Crystal record: PtRu2GaAl2 (Cmmm)

This crystal was built from PtNi2GaAl2 (Cmmm; itself made from NiAl by substitution) by replacing Ni by Ru.

Structure relaxed by PBE in a DFT program. Relaxed separately: the machine-learned potential PET-OMat-S.

Computing times, on virtual CPUs of a shared Intel Xeon (Granite Rapids) server
Method | k-points | One run
PBE | 9×9×12 | 1.8 min on 1 CPU
r2SCAN | 9×9×12 | 2.4 min on 1 CPU
PET-OMat-S | n/a | under 1 s on 1 CPU
One run is the wall time to compute the 6-atom cell from scratch, at fixed geometry with those k-points, plus any analysis of its bands, orbitals and charges, which differs between methods.

The density of states is a broadened average over interpolated bands, and can be 20% or more from the value at the Fermi level itself.

Formation energy (eV/atom): PBE gives −0.716, PET-OMat-S gives −0.709
Volume per atom (Å³): PBE gives 13.93, PET-OMat-S gives 13.93
Bulk modulus (GPa): PET-OMat-S gives 193
Density of states at E_F (states/eV per atom): PBE gives 0.22

It has no band gap in PBE, and the states at the Fermi level are mainly Ru d.

At 0 K, PET-OMat-S finds no imaginary vibration in a supercell of 12 atoms.

The crystal is orthorhombic (Cmmm). Its primitive cell in JSON:
{"lattice_angstrom": [[2.1211, -6.3423, 0.0], [2.1211, 6.3423, 0.0], [0.0, 0.0, 3.107]], "species": ["Al", "Al", "Ru", "Ru", "Ga", "Pt"], "fractional": [[0.8254, 0.1746, 0.5], [0.1746, 0.8254, 0.5], [0.6619, 0.3381, 0.0], [0.3381, 0.6619, 0.0], [0.5, 0.5, 0.5], [0.0, 0.0, 0.0]]}